Relaxed structures: TaWMoCo9

In TaWMoCo9, one Ta atom in 4 was replaced by Zr or Nb. All runs used one cell of 48 atoms, in which the atoms and the lattice relaxed.

TaWMoCo9 (R3m), relaxed in r2SCAN (our DFT code):
{"group": "R3m", "cell": {"a": 5.064, "c": 18.382}, "sites": [["Co", "9b", 0.0144, 0.5072, 0.2218], ["Co", "9b", 0.1669, 0.3338, 0.3333], ["Co", "9b", 0.1747, 0.3493, 0.1114], ["Mo", "3a", 0, 0, 0.7804], ["Ta", "3a", 0, 0, 0.0003], ["W", "3a", 0, 0, 0.2196]]}

TaWMoCo9 (R3m), relaxed in PBEsol (our DFT code):
{"group": "R3m", "cell": {"a": 5.051, "c": 18.33}, "sites": [["Co", "9b", 0.0006, 0.5003, 0], ["Co", "9b", 0.0154, 0.5077, 0.2218], ["Co", "9b", 0.1736, 0.3473, 0.1116], ["Mo", "3a", 0, 0, 0.2195], ["Ta", "3a", 0, 0, 0.9997], ["W", "3a", 0, 0, 0.7805]]}

TaWMoCo9 (R3m), relaxed in BEEF-vdW (VASP):
{"group": "R3m", "cell": {"a": 5.124, "c": 18.603}, "sites": [["Co", "9b", 0.0132, 0.5066, 0.2217], ["Co", "9b", 0.1669, 0.3338, 0.3333], ["Co", "9b", 0.174, 0.3481, 0.1115], ["Mo", "3a", 0, 0, 0.7805], ["Ta", "3a", 0, 0, 0.0003], ["W", "3a", 0, 0, 0.2195]]}

TaWMoCo9 (R3m), relaxed in HSE06 (our DFT code):
{"group": "R3m", "cell": {"a": 5.034, "c": 18.299}, "sites": [["Co", "9b", 0.0124, 0.5062, 0.2222], ["Co", "9b", 0.1674, 0.3347, 0.3333], ["Co", "9b", 0.1765, 0.353, 0.1111], ["Mo", "3a", 0, 0, 0.7799], ["Ta", "3a", 0, 0, 0.001], ["W", "3a", 0, 0, 0.2192]]}

Zr substituting for Ta in TaWMoCo9 (R3m), 1 in 4, relaxed in r2SCAN (our DFT code):
{"group": "R3m", "cell": {"a": 10.145, "c": 18.417}, "sites": [["Co", "9b", 0.0797, 0.1594, 0.4448], ["Co", "9b", 0.0831, 0.1661, 0.6668], ["Co", "9b", 0.0889, 0.1779, 0.8874], ["Co", "9b", 0.1586, 0.0793, 0.5552], ["Co", "9b", 0.1658, 0.0829, 0.3332], ["Co", "9b", 0.1768, 0.0884, 0.1126], ["Co", "18c", 0.0065, 0.2531, 0.7782], ["Co", "18c", 0.0799, 0.413, 0.6667], ["Co", "18c", 0.0871, 0.4132, 0.8886], ["Mo", "3a", 0, 0, 0.2189], ["Mo", "9b", 0.1671, 0.3342, 0.5533], ["Ta", "9b", 0.1667, 0.3334, 0.3331], ["W", "3a", 0, 0, 0.7812], ["W", "9b", 0.0007, 0.5004, 0.7801], ["Zr", "3a", 0, 0, 0.9998]]}

Zr substituting for Ta in TaWMoCo9 (R3m), 1 in 4, relaxed in PBEsol (our DFT code):
{"group": "R3m", "cell": {"a": 10.117, "c": 18.361}, "sites": [["Co", "9b", 0.0798, 0.1596, 0.4449], ["Co", "9b", 0.0831, 0.1663, 0.6667], ["Co", "9b", 0.0886, 0.1772, 0.8874], ["Co", "9b", 0.1589, 0.0794, 0.5551], ["Co", "9b", 0.1658, 0.0829, 0.3332], ["Co", "9b", 0.1763, 0.0881, 0.1127], ["Co", "18c", 0.0064, 0.2531, 0.7783], ["Co", "18c", 0.0802, 0.4133, 0.6666], ["Co", "18c", 0.087, 0.4132, 0.8885], ["Mo", "3a", 0, 0, 0.2189], ["Mo", "9b", 0.167, 0.3341, 0.5532], ["Ta", "9b", 0.1667, 0.3333, 0.3331], ["W", "3a", 0, 0, 0.7812], ["W", "9b", 0.0007, 0.5003, 0.7802], ["Zr", "3a", 0, 0, 0.9998]]}

Zr substituting for Ta in TaWMoCo9 (R3m), 1 in 4, relaxed in BEEF-vdW (VASP):
{"group": "R3m", "cell": {"a": 10.265, "c": 18.636}, "sites": [["Co", "9b", 0.08, 0.1599, 0.4449], ["Co", "9b", 0.0831, 0.1662, 0.6668], ["Co", "9b", 0.0885, 0.177, 0.8873], ["Co", "9b", 0.1592, 0.0796, 0.5551], ["Co", "9b", 0.1658, 0.0829, 0.3333], ["Co", "9b", 0.176, 0.088, 0.1128], ["Co", "18c", 0.006, 0.2529, 0.7782], ["Co", "18c", 0.0801, 0.4132, 0.6667], ["Co", "18c", 0.0868, 0.4134, 0.8885], ["Mo", "3a", 0, 0, 0.2189], ["Mo", "9b", 0.167, 0.3341, 0.5532], ["Ta", "9b", 0.1667, 0.3333, 0.333], ["W", "3a", 0, 0, 0.7811], ["W", "9b", 0.0007, 0.5003, 0.7801], ["Zr", "3a", 0, 0, 0.9998]]}

Zr substituting for Ta in TaWMoCo9 (R3m), 1 in 4, relaxed in HSE06 (our DFT code):
{"group": "R3m", "cell": {"a": 10.091, "c": 18.337}, "sites": [["Co", "9b", 0.0813, 0.1625, 0.4443], ["Co", "9b", 0.0835, 0.1669, 0.6667], ["Co", "9b", 0.0901, 0.1803, 0.8881], ["Co", "9b", 0.1562, 0.0781, 0.5556], ["Co", "9b", 0.1648, 0.0824, 0.3333], ["Co", "9b", 0.1758, 0.0879, 0.1122], ["Co", "18c", 0.0034, 0.2515, 0.7778], ["Co", "18c", 0.0804, 0.4128, 0.6667], ["Co", "18c", 0.0886, 0.4123, 0.8889], ["Mo", "3a", 0, 0, 0.2189], ["Mo", "9b", 0.1674, 0.3348, 0.554], ["Ta", "9b", 0.1667, 0.3334, 0.3317], ["W", "3a", 0, 0, 0.782], ["W", "9b", 0.0013, 0.5006, 0.7807], ["Zr", "3a", 0, 0, 0.9991]]}

Nb substituting for Ta in TaWMoCo9 (R3m), 1 in 4, relaxed in r2SCAN (our DFT code):
{"group": "R3m", "cell": {"a": 10.128, "c": 18.383}, "sites": [["Co", "9b", 0.0797, 0.1595, 0.4448], ["Co", "9b", 0.0834, 0.1669, 0.6667], ["Co", "9b", 0.0874, 0.1748, 0.8886], ["Co", "9b", 0.1587, 0.0793, 0.5553], ["Co", "9b", 0.1664, 0.0832, 0.3334], ["Co", "9b", 0.174, 0.087, 0.1115], ["Co", "18c", 0.0072, 0.2536, 0.7781], ["Co", "18c", 0.0835, 0.4166, 0.6667], ["Co", "18c", 0.0873, 0.4127, 0.8886], ["Mo", "3a", 0, 0, 0.2196], ["Mo", "9b", 0.1667, 0.3334, 0.553], ["Nb", "3a", 0, 0, 0.9997], ["Ta", "9b", 0, 0.5, 0.9997], ["W", "3a", 0, 0, 0.7804], ["W", "9b", 0.0001, 0.5, 0.7804]]}

Nb substituting for Ta in TaWMoCo9 (R3m), 1 in 4, relaxed in PBEsol (our DFT code):
{"group": "R3m", "cell": {"a": 10.101, "c": 18.329}, "sites": [["Co", "9b", 0.0798, 0.1597, 0.4449], ["Co", "9b", 0.0835, 0.167, 0.6666], ["Co", "9b", 0.0872, 0.1744, 0.8885], ["Co", "9b", 0.1589, 0.0795, 0.5552], ["Co", "9b", 0.1664, 0.0832, 0.3333], ["Co", "9b", 0.1737, 0.0868, 0.1116], ["Co", "18c", 0.007, 0.2535, 0.7783], ["Co", "18c", 0.0837, 0.4167, 0.6666], ["Co", "18c", 0.0872, 0.4128, 0.8885], ["Mo", "3a", 0, 0, 0.2195], ["Mo", "9b", 0.1667, 0.3334, 0.5529], ["Nb", "3a", 0, 0, 0.9997], ["Ta", "9b", 0, 0.5, 0.9997], ["W", "3a", 0, 0, 0.7805], ["W", "9b", 0.0001, 0.5, 0.7805]]}

Nb substituting for Ta in TaWMoCo9 (R3m), 1 in 4, relaxed in BEEF-vdW (VASP):
{"group": "R3m", "cell": {"a": 10.247, "c": 18.603}, "sites": [["Co", "9b", 0.08, 0.1601, 0.4449], ["Co", "9b", 0.0835, 0.1669, 0.6667], ["Co", "9b", 0.087, 0.174, 0.8885], ["Co", "9b", 0.1593, 0.0796, 0.5552], ["Co", "9b", 0.1665, 0.0832, 0.3334], ["Co", "9b", 0.1733, 0.0866, 0.1116], ["Co", "18c", 0.0066, 0.2533, 0.7782], ["Co", "18c", 0.0837, 0.4168, 0.6667], ["Co", "18c", 0.087, 0.413, 0.8885], ["Mo", "3a", 0, 0, 0.2195], ["Mo", "9b", 0.1667, 0.3334, 0.5529], ["Nb", "3a", 0, 0, 0.9997], ["Ta", "9b", 0, 0.5, 0.9997], ["W", "3a", 0, 0, 0.7805], ["W", "9b", 0.0001, 0.5, 0.7805]]}

Nb substituting for Ta in TaWMoCo9 (R3m), 1 in 4, relaxed in HSE06 (our DFT code):
{"group": "R3m", "cell": {"a": 10.069, "c": 18.298}, "sites": [["Co", "9b", 0.0803, 0.1606, 0.4445], ["Co", "9b", 0.0837, 0.1675, 0.6666], ["Co", "9b", 0.0883, 0.1765, 0.889], ["Co", "9b", 0.1568, 0.0784, 0.5556], ["Co", "9b", 0.1659, 0.083, 0.3333], ["Co", "9b", 0.1727, 0.0863, 0.1111], ["Co", "18c", 0.0061, 0.253, 0.7778], ["Co", "18c", 0.084, 0.4165, 0.6666], ["Co", "18c", 0.0883, 0.4117, 0.8889], ["Mo", "3a", 0, 0, 0.2201], ["Mo", "9b", 0.1667, 0.3334, 0.5536], ["Nb", "3a", 0, 0, 0.9989], ["Ta", "9b", 0, 0.5, 0.9989], ["W", "3a", 0, 0, 0.7808], ["W", "9b", 0.0001, 0.5, 0.7807]]}
